Computed properties of MoSeTe (Pnma)

The starting structure is that of MoTe2 (P2_1/m), with half of the Te replaced by Se in one ordered arrangement.

PBE+D3(BJ): plane-wave DFT (VASP), gave the structure
r2SCAN+rVV10: meta-GGA DFT (VASP), at the PBE+D3(BJ) geometry

Computing times, on virtual CPUs of a shared server
Method | k-points | One run
PBE+D3(BJ) (VASP) | 5×9×3 | 2.7 min on 2 CPUs
r2SCAN+rVV10 (VASP) | 5×9×3 | 8.5 min on 4 CPUs
One run is the wall time to compute the 12-atom cell from scratch, at fixed geometry with those k-points, plus any analysis of its bands, orbitals and charges, which differs between methods.

The density of states is a broadened average over interpolated bands, and can be 20% or more from the value at the Fermi level itself.

The crystal is orthorhombic (Pnma). Its primitive cell in fractional coordinates:
a, b, c = 6.033, 3.356, 12.95 Å; α, β, γ = 90°, 90°, 90°
Se 0.5771 0.25 0.1011
Se 0.4229 0.75 0.8989
Se 0.0771 0.25 0.3989
Se 0.9229 0.75 0.6011
Mo 0.3057 0.75 0.5067
Mo 0.6943 0.25 0.4933
Mo 0.1943 0.25 0.0067
Mo 0.8057 0.75 0.9933
Te 0.573 0.75 0.3389
Te 0.427 0.25 0.6611
Te 0.073 0.75 0.1611
Te 0.927 0.25 0.8389

Formation energy (eV/atom): PBE+D3(BJ) gives −0.375
Volume per atom (Å³): PBE+D3(BJ) gives 21.85
Density of states within 0.4 eV of E_F (states/eV per atom): PBE+D3(BJ) gives 0.33, r2SCAN+rVV10 gives 0.28

It has no band gap in PBE+D3(BJ), and the states at the Fermi level are mainly Mo d and Se p.